Crystal record: C10H2F4O2Te (P-1)

C10H2F4O2Te was built from C10H2F4O2S (P-1) by replacing S by Te.

Structure relaxed by HSE06+D3 in the program VASP. Relaxed separately: r2SCAN+D3(BJ) (our DFT code).

Computing times, on virtual CPUs of a shared AMD EPYC server
Method | k-points | One run
HSE06+D3 (VASP) | 3×2×2 | not given
r2SCAN+D3(BJ) (our DFT code) | 4×3×2 | 76 s on 2 CPUs
r2SCAN+D4 (VASP) | 4×3×2 | not given
HSEsol (our DFT code) | 3×2×2 | 1.7 min on 2 CPUs
One run is the wall time to compute the 38-atom cell from scratch, at fixed geometry with those k-points, plus any analysis of its bands, orbitals and charges, which differs between methods. Semilocal runs correct the energies, forces and stresses of HSE06+D3 (VASP) and HSEsol (our DFT code) for a coarse k-mesh, and a single run's time leaves them out.

The cell's proportions changed by 24% as it relaxed. Spin-orbit coupling is left out of the properties listed below, though the crystal holds Te. The formation energy's elemental references include diamond-cubic C. HSE06+D3 (VASP): In tests on layered crystals, this functional mostly had a layer's own lattice within 1%, but put the layers 2 to 3% too far apart. The HSE06+D3 k-mesh is coarse, which can put its gap about 0.05 eV off.

Triclinic, P-1 (No. 2), with a = 5.754 Å, b = 9.219 Å, c = 10.648 Å, α = 65.2°, β = 79.3°, γ = 71.9°
H 2i (0.594, 0.466, 0.1307), 2i (0.073, 0.830, 0.0977)
C 2i (0.686, 0.559, 0.1131), 2i (0.651, 0.708, 0.0071), 2i (0.206, 0.185, 0.0034), 2i (0.044, 0.239, 0.9068), 2i (0.526, 0.097, 0.1975), 2i (0.681, 0.050, 0.3008), 2i (0.303, 0.097, 0.5856), 2i (0.445, 0.200, 0.5737), 2i (0.600, 0.154, 0.6767), 2i (0.614, 0.007, 0.7916)
O 2i (0.518, 0.244, 0.0890), 2i (0.236, 0.029, 0.1087)
F 2i (0.815, 0.150, 0.2919), 2i (0.154, 0.139, 0.4869), 2i (0.434, 0.341, 0.4632), 2i (0.265, 0.747, 0.3344)
Te 2i (0.051, 0.471, 0.7663)

Property | HSE06+D3 | r2SCAN+D3(BJ)
Band gap (eV) | 3.66 | 2.85
Formation energy (eV/atom) | n/a | −0.427
Volume per atom (Å³) | 12.80 | 12.25
Harmonic-mean electron mass (m_e) | 1.124 | 1.103

The machine-learned potential SevenNet-0+D3(BJ) has no result, as it relaxes the crystal to another structure.

At 0 K, rVV10 in our DFT code finds no imaginary vibration at the zone centre.